Relaxed structures: La6AgIn5

The outermost plane of In on both faces of a (010) film of La6AgIn5 was replaced by Al, Ga or Sn. The film has 12 atoms in its cell. They relaxed, at the in-plane lattice that an earlier step gave it.

A (010) film of La6AgIn5, about 8 Å thick ({110} on the underlying cubic axes), relaxed in PBEsol (VASP):
12
Lattice="7.8621 0 0 0 5.4411 0 0 0 18.4896" pbc="T T F"
In 0 2.721 6.433
La 1.895 0 6.597
La 5.967 0 6.597
In 3.931 2.721 6.633
Ag 0 0 9.245
In 3.931 0 9.245
La 1.848 2.721 9.245
La 6.015 2.721 9.245
La 1.895 0 11.893
La 5.967 0 11.893
In 3.931 2.721 11.857
In 0 2.721 12.057

A (010) film of La6AgIn5, about 8 Å thick ({110} on the underlying cubic axes), with Al for the outermost In, relaxed in PBEsol (VASP):
12
Lattice="7.8621 0 0 0 5.4411 0 0 0 18.6237" pbc="T T F"
Al 0 2.721 6.623
La 1.848 0 6.677
La 6.014 0 6.677
In 3.931 2.721 6.724
Ag 0 0 9.312
In 3.931 0 9.312
La 1.819 2.721 9.312
La 6.043 2.721 9.312
La 1.848 0 11.947
La 6.014 0 11.947
In 3.931 2.721 11.9
Al 0 2.721 12.001

A (010) film of La6AgIn5, about 8 Å thick ({110} on the underlying cubic axes), with Ga for the outermost In, relaxed in PBEsol (VASP):
12
Lattice="7.8621 0 0 0 5.4411 0 0 0 18.6237" pbc="T T F"
La 1.827 0 6.688
La 6.035 0 6.688
Ga 0 2.721 6.684
In 3.931 2.721 6.733
Ag 0 0 9.312
In 3.931 0 9.312
La 1.813 2.721 9.312
La 6.049 2.721 9.312
La 1.827 0 11.936
La 6.035 0 11.936
Ga 0 2.721 11.939
In 3.931 2.721 11.89

A (010) film of La6AgIn5, about 8 Å thick ({110} on the underlying cubic axes), with Sn for the outermost In, relaxed in PBEsol (VASP):
12
Lattice="7.8621 0 0 0 5.4411 0 0 0 18.6237" pbc="T T F"
Sn 0 2.721 6.479
La 1.87 0 6.605
La 5.992 0 6.605
In 3.931 2.721 6.655
Ag 0 0 9.312
In 3.931 0 9.312
La 1.859 2.721 9.312
La 6.003 2.721 9.312
La 1.87 0 12.019
La 5.992 0 12.019
In 3.931 2.721 11.969
Sn 0 2.721 12.144
